Relaxed structures: LaCeO2Te

Films of LaCeO2Te with (100) faces were cut to different thicknesses. Each has the bulk's composition, and bare surfaces. The in-plane lattice was held at the bulk's, and all atoms relaxed.

The (100) surface of LaCeO2Te (I4mm), 4.1 Å film, spin-polarized, relaxed in PBE (GPAW):
10
Lattice="4.0955 0 0 0 13.0873 0 0 0 15.0451" pbc="T T F"
Te 0 13.071 5.654
Ce 2.048 10.653 6.283
La 2.048 2.424 6.375
O 0 9.567 6.488
O 0 3.546 6.623
O 2.048 10.09 8.422
O 2.048 3.024 8.558
La 0 8.968 8.67
Ce 0 4.109 8.762
Te 2.048 6.528 9.391
